Computed properties of HfRuGe (Pnma)

HfRuGe was derived from HfRuGe (P-62m) by relaxing it anew from a structure of space group Pnma.

How was it computed?
The geometry is from r2SCAN (our DFT code, 500 eV cutoff) under symmetry constraints. Single-point runs followed with the hybrid HSE06 (our DFT code). Values from PBEsol (our DFT code) and the machine-learned potential PET-OMat-S follow a separate relaxation.

Computing times, on virtual CPUs of a shared AMD EPYC server
Method | k-points | One run
r2SCAN (our DFT code) | 5×8×4 | 1.7 min on 1 CPU
r2SCAN (GPAW) | 5×8×4 | not given
PBEsol (our DFT code) | 5×8×4 | 64 s on 1 CPU
r2SCAN+SOC (our DFT code) | 5×8×4 | 3 min on 16 CPUs
r2SCAN-L (VASP) | 5×8×4 | not given
HSE06 (our DFT code) | 5×8×4 | 3.9 min on 8 CPUs
PET-OMat-S | n/a | under 1 s on 1 CPU
One run is the wall time to compute the 12-atom cell from scratch, at fixed geometry with those k-points, plus any analysis of its bands, orbitals and charges, which differs between methods.

HSE06 tends to make a metal's bands too wide and its moments too large, so a GGA is often nearer to measurement. The density of states is a broadened average over interpolated bands, and can be 20% or more from the value at the Fermi level itself.

Where are the atoms?
The crystal is orthorhombic (Pnma). Its primitive cell in extended XYZ format, in Å:
12
Lattice="6.4336 0 0 0 4.1402 0 0 0 7.4009" pbc="T T T"
Ge 5 1.035 2.839
Ge 1.433 3.105 4.562
Ge 4.65 3.105 6.539
Ge 1.784 1.035 0.862
Ru 4.246 1.035 0.428
Ru 2.187 3.105 6.973
Ru 5.404 3.105 4.129
Ru 1.029 1.035 3.272
Hf 3.269 1.035 5.152
Hf 3.164 3.105 2.249
Hf 6.381 3.105 1.451
Hf 0.053 1.035 5.95

What does the calculation predict?
Property | r2SCAN | HSE06 | PBEsol | PET-OMat-S
Formation energy (eV/atom) | −0.757 | n/a | −0.735 | −0.694
Volume per atom (Å³) | 16.43 | n/a | 16.15 | 16.69
Bulk modulus (GPa) | n/a | n/a | n/a | 174
Density of states within 0.4 eV of E_F (states/eV per atom) | 0.34 | 0.18 | 0.45 | n/a

It has no band gap in r2SCAN, and the states at the Fermi level are mainly Hf d and Ru d. It has none in HSE06 either.

What has been measured?
A sample of this composition has been made, with a cell that fits P-62m (quoted by Volkova et al., 2012).

What is known of its stability?
At 0 K, PET-OMat-S finds no imaginary vibration in a supercell of 48 atoms. In r2SCAN another structure, of space group Ima2, lies 59 meV/atom lower.